Crystal record: CrMoN2 (Pmm2)

CrMoN2 was modelled from WMoN2 (Pmm2; itself made from WN by substitution) by replacing W by Cr.

PBE: plane-wave DFT (VASP), gave the structure
MACE-MPA-0: machine-learned potential, relaxed for itself
LDA: plane-wave DFT (Quantum ESPRESSO), relaxed for itself

Computing times, on virtual CPUs of a shared server
Method | k-points | One run
PBE (VASP) | 13×13×8 | not given
LDA (Quantum ESPRESSO) | 13×13×8 | 82 s on 2 CPUs
r2SCAN (Quantum ESPRESSO) | 13×13×8 | 3.7 min on 4 CPUs
MACE-MPA-0 | n/a | under 1 s on 1 CPU
One run is the wall time to compute the 4-atom cell from scratch, at fixed geometry with those k-points, plus any analysis of its bands, orbitals and charges, which differs between methods.

The density of states is a broadened average over interpolated bands, and can be 20% or more from the value at the Fermi level itself. The properties listed below are for a state with no moment on Cr. The Fermi velocity is from interpolated bands, which at times puts it 10 to 20% too low.

Property | PBE | MACE-MPA-0 | LDA
Formation energy (eV/atom) | −0.395 | −0.395 | −0.816
Volume per atom (Å³) | 9.20 | 9.10 | 8.74
Bulk modulus (GPa) | n/a | 346 | n/a
Density of states at E_F (states/eV per atom) | 0.65 | n/a | 0.59
Mean Fermi velocity (10⁵ m/s) | 3.4 | n/a | 3.7

It has no band gap in PBE, and the states at the Fermi level are mainly Cr d and Mo d.

At 0 K, MACE-MPA-0 finds no imaginary vibration in a supercell of 32 atoms.

The crystal is orthorhombic, Pmm2 (No. 25), with a = 2.733 Å, b = 2.796 Å, c = 4.814 Å. Its sites are N 1b (0, 1/2, 0.824), 1a (0, 0, 0.344); Mo 1c (1/2, 0, 0.004); Cr 1d (1/2, 1/2, 0.495).